Relaxed structures: HgGa2S4

In HgGa2S4, every Ga atom was replaced by Al, Sc or In. Each began in the structure of HgGa2S4, and the atoms and the lattice relaxed within its symmetry.

HgAl2S4 (P-42m), relaxed in PBE:
{"group": "P-42m", "cell": {"a": 5.25, "c": 5.902}, "sites": [["Al", "2f", 0, 0.5, 0.5], ["Hg", "1a", 0, 0, 0], ["S", "4n", 0.2697, 0.2697, 0.2738]]}

HgSc2S4 (P-42m), held on the lattice of HgGa2S4, relaxed in PBE:
{"group": "P-42m", "cell": {"a": 5.282, "c": 5.924}, "sites": [["Hg", "1a", 0, 0, 0], ["S", "4n", 0.2783, 0.2783, 0.2434], ["Sc", "2f", 0, 0.5, 0.5]]}
